Relaxed structures: Hf3ZrO8

In Hf3ZrO8, every Hf atom was replaced by Ti or W. Each began in the structure of Hf3ZrO8, and the atoms and the lattice relaxed within its symmetry.

ZrTi3O8 (P1), relaxed in PBEsol (VASP):
12
Lattice="-0.037 -0.8155 -4.8091 -4.9498 0.0092 -0.0319 -0.0023 5.1204 -0.0132" pbc="T T T"
O -4.065 0.01 -4.564
O -3.381 2.556 -4.427
Ti -4.744 3.463 -3.559
Ti -2.799 0.857 -3.504
O -1.349 -0.221 -2.659
O -1.139 2.266 -2.714
O -3.804 4.608 -2.24
O -3.744 1.98 -2.134
Zr -2.272 3.428 -1.394
Ti -0.269 0.874 -1.336
O -1.567 1.713 -0.293
O -0.8 4.35 -0.301

ZrW3O8 (P1), held on the lattice of Hf3ZrO8, relaxed in PBEsol (VASP):
12
Lattice="-0.0073 -0.8504 -5.0191 -5.1716 0 0 0.0066 5.2575 0" pbc="T T T"
O -4.304 -0.05 -4.695
O -3.478 2.577 -4.59
W -2.827 0.959 -3.668
W -4.936 3.612 -3.604
O -1.233 2.171 -2.863
O -1.297 -0.368 -2.811
O -3.871 -0.382 -2.268
O -3.979 2.21 -2.185
W -0.257 0.832 -1.412
Zr -2.315 3.453 -1.429
O -1.714 1.714 -0.293
O -0.831 4.457 -0.296
